Relaxed structures: ZrZn3

In ZrZn3, every Zr atom was replaced by Sc, Ti or Hf. Each began in the structure of ZrZn3, and the atoms and the lattice relaxed within its symmetry.

HfZn3 (P63/mmc), relaxed in r2SCAN:
{"group": "P6_3/mmc", "cell": {"a": 5.785, "c": 4.317}, "sites": [["Hf", "2d", "1/3", "2/3", 0.75], ["Zn", "6h", 0.1578, 0.3157, 0.25]]}

HfZn3 (P63/mmc), relaxed in PBEsol:
{"group": "P6_3/mmc", "cell": {"a": 5.754, "c": 4.291}, "sites": [["Hf", "2d", "1/3", "2/3", 0.75], ["Zn", "6h", 0.158, 0.316, 0.25]]}

TiZn3 (P63/mmc), held on the lattice of ZrZn3, relaxed in r2SCAN:
{"group": "P6_3/mmc", "cell": {"a": 5.853, "c": 4.317}, "sites": [["Ti", "2d", "1/3", "2/3", 0.75], ["Zn", "6h", 0.1634, 0.3269, 0.25]]}

TiZn3 (P63/mmc), held on the lattice of ZrZn3, relaxed in PBEsol:
{"group": "P6_3/mmc", "cell": {"a": 5.808, "c": 4.292}, "sites": [["Ti", "2d", "1/3", "2/3", 0.75], ["Zn", "6h", 0.1635, 0.3271, 0.25]]}
